Relaxed structures: AlCl3

In a sheet of AlCl3, one Al atom in 8 was replaced by Si or Cd. All runs used one cell of 32 atoms, in which the atoms and the in-plane lattice relaxed.

Si substituting for Al in a sheet of AlCl3, 1 in 8, spin-polarized, relaxed in PBE (GPAW):
32
Lattice="12.0773 -0.0037 0 -6.0355 10.4611 0 0 0 15.679" pbc="T T F"
Cl 2.56 0.696 6.474
Cl 8.649 0.713 6.502
Cl -0.683 2.615 6.499
Cl 5.363 2.663 6.474
Cl 2.605 4.517 6.502
Cl 8.646 4.511 6.499
Cl -0.411 5.945 6.499
Cl 5.627 5.959 6.5
Cl -3.702 7.842 6.502
Cl 2.352 7.836 6.5
Cl -0.37 9.713 6.474
Cl 5.615 9.733 6.5
Si 4.529 0.87 7.839
Al 10.568 0.869 7.839
Al -1.508 4.358 7.839
Al 4.53 4.376 7.839
Al 1.511 6.1 7.839
Al 7.551 6.099 7.839
Al -4.543 9.579 7.839
Al 1.529 9.578 7.839
Cl 0.409 0.716 9.177
Cl 6.499 0.694 9.205
Cl 9.742 2.612 9.179
Cl 3.697 2.664 9.205
Cl 0.414 4.514 9.179
Cl 6.455 4.516 9.177
Cl -2.604 5.946 9.179
Cl 3.435 5.96 9.179
Cl 0.688 7.841 9.177
Cl 6.71 7.835 9.179
Cl -2.643 9.714 9.205
Cl 3.449 9.734 9.179

Cd substituting for Al in a sheet of AlCl3, 1 in 8, spin-polarized, relaxed in PBE (GPAW):
32
Lattice="12.2135 -0.0037 0 -6.1036 10.5791 0 0 0 15.679" pbc="T T F"
Cl 2.427 0.617 6.411
Cl 5.429 2.876 6.411
Cl -0.218 9.726 6.411
Cl 8.786 0.709 6.51
Cl -0.7 2.651 6.502
Cl 2.626 4.608 6.51
Cl 8.755 4.568 6.502
Cl -0.417 6 6.502
Cl 5.694 6.073 6.511
Cl -3.774 7.902 6.51
Cl 2.417 7.898 6.511
Cl 5.636 9.823 6.511
Cd 4.58 0.88 7.839
Al 10.687 0.897 7.839
Al -1.525 4.408 7.839
Al 4.581 4.469 7.839
Al 1.513 6.16 7.839
Al 7.651 6.158 7.839
Al -4.632 9.666 7.839
Al 1.584 9.664 7.839
Cl 0.374 0.711 9.169
Cl 9.862 2.648 9.177
Cl 0.408 4.57 9.177
Cl 6.537 4.607 9.169
Cl -2.633 6.001 9.177
Cl 3.47 6.073 9.168
Cl 0.726 7.901 9.169
Cl 6.748 7.897 9.168
Cl 3.53 9.824 9.168
Cl 6.733 0.615 9.268
Cl 3.733 2.877 9.268
Cl -2.829 9.727 9.268
